EuRu4P12 (Im-3)

The starting structure is Materials Project mp-1188524.

VASP relaxed the atoms and the lattice in PBE+U, with PBE PAW potentials (P, Ru_pv, Eu), a 520 eV cutoff, Gaussian smearing of 0.1 eV, U = 6 eV on Eu f and 5×5×5 k-points along the computed cell's own vectors. The spins are collinear and spin–orbit coupling is left out, so no moment has an orbital part. An atom's moment is the part within a sphere round it, so the atoms' moments needn't add up to the cell's.

Computing times, on virtual CPUs of a shared Intel Xeon server
Method | k-points | Work | Runs | Total CPU time
PBE+U (VASP) | 5×5×5 | 1 cell of 17 atoms, relaxed | 2 | 2.1 h
A total includes any relaxation, mostly from another method's geometry, and further runs for band edges, spin states, other properties or references, whose cells and meshes can differ.

The PBE+U formation energy is against the pure elements, each relaxed by the same method, and has no fitted corrections. In a test on known compounds, such values lay typically 0.05 eV per atom from measured enthalpies, and over 0.18 in one case of ten. It doesn't show whether the crystal is stable against other compounds.

The crystal is cubic (Im-3). Its 17-atom cell in fractional coordinates:
a, b, c = 7.014, 7.014, 7.014 Å; α, β, γ = 109.47°, 109.47°, 109.47°
P 0.5029 0.3593 0.1437
P 0.4971 0.6407 0.8563
P 0.7844 0.6407 0.1437
P 0.2156 0.3593 0.8563
P 0.8563 0.2156 0.3593
P 0.1437 0.7844 0.6407
P 0.8563 0.4971 0.6407
P 0.1437 0.5029 0.3593
P 0.6407 0.8563 0.4971
P 0.3593 0.1437 0.5029
P 0.3593 0.8563 0.2156
P 0.6407 0.1437 0.7844
Ru 0.5 0 0
Ru 0.5 0.5 0.5
Ru 0 0 0.5
Ru 0 0.5 0
Eu 0 0 0

Spin moments in μB, in the same order of atoms:
PBE+U: 0.00 0.00 0.00 0.00 0.00 0.00 0.00 0.00 0.00 0.00 0.00 0.00 −0.02 −0.02 −0.02 −0.02 6.63

Property | Method and value
Net spin moment of the 17-atom cell | PBE+U gives 6.91 μB
Formation energy | PBE+U gives −0.631 eV/atom
Volume | PBE+U gives 15.62 Å³ per atom

In PBE+U the state given has parallel spins, and no gap or one of under 0.1 eV. Its spins started with sizes of 7 μB on Eu. The crystal was relaxed from a start with parallel spins. No other order was tried, so the true one is left open. The relaxation kept the symmetry of the atoms and their starting spins. Any distortions of under 0.02 Å were then averaged out.

The measured lattice constant a is 8.0406 Å (quoted by Sales, 2002; one of 2 reports), while PBE+U gives 8.099 Å.